Relaxed structures: Mg3CuCl8

Sheets with different numbers of (100) layers were taken from layered Mg3CuCl8, stacked as in the bulk. Indices refer to the conventional cell of the ordered crystal (P2/m). On the hexagonal axes of the simpler crystal in which Mg and Cu aren't told apart, (100) is of the type {0001}. Each sheet stands free in vacuum, and its atoms and in-plane lattice relaxed.

A sheet of Mg3CuCl8 (P2/m), 1 layer, spin-polarized, unstable to distortion according to a learned potential, relaxed in PBE+D3(BJ) (VASP):
12
Lattice="6.1701 0 0 0 7.1961 0 0 0 15.771" pbc="T T F"
Cl 5.049 0 6.543
Cl 2.052 1.792 6.496
Cl 5.144 3.598 6.482
Cl 2.052 5.404 6.496
Cu 3.085 0 7.885
Mg 0 1.807 7.885
Mg 3.085 3.598 7.885
Mg 0 5.389 7.885
Cl 1.122 0 9.228
Cl 4.118 1.792 9.275
Cl 1.026 3.598 9.289
Cl 4.118 5.404 9.275

A sheet of Mg3CuCl8 (P2/m), 2 layers, spin-polarized, relaxed in PBE+D3(BJ) (VASP):
24
Lattice="6.2082 0 0 0 7.1451 0 0 0 21.5781" pbc="T T F"
Cl 5.147 0 6.489
Cl 2.095 1.753 6.496
Cl 5.192 3.573 6.476
Cl 2.095 5.392 6.496
Cu 3.108 0 7.874
Mg 0.005 1.772 7.869
Mg 3.112 3.573 7.866
Mg 0.005 5.373 7.869
Cl 4.124 1.757 9.237
Cl 4.124 5.388 9.237
Cl 1.07 0 9.253
Cl 1.034 3.573 9.254
Cl 5.172 0 12.325
Cl 2.118 1.757 12.342
Cl 5.209 3.573 12.324
Cl 2.118 5.388 12.342
Cu 3.134 0 13.704
Mg 0.029 1.772 13.709
Mg 3.13 3.573 13.713
Mg 0.029 5.373 13.709
Cl 1.095 0 15.089
Cl 4.147 1.753 15.082
Cl 1.05 3.573 15.102
Cl 4.147 5.392 15.082
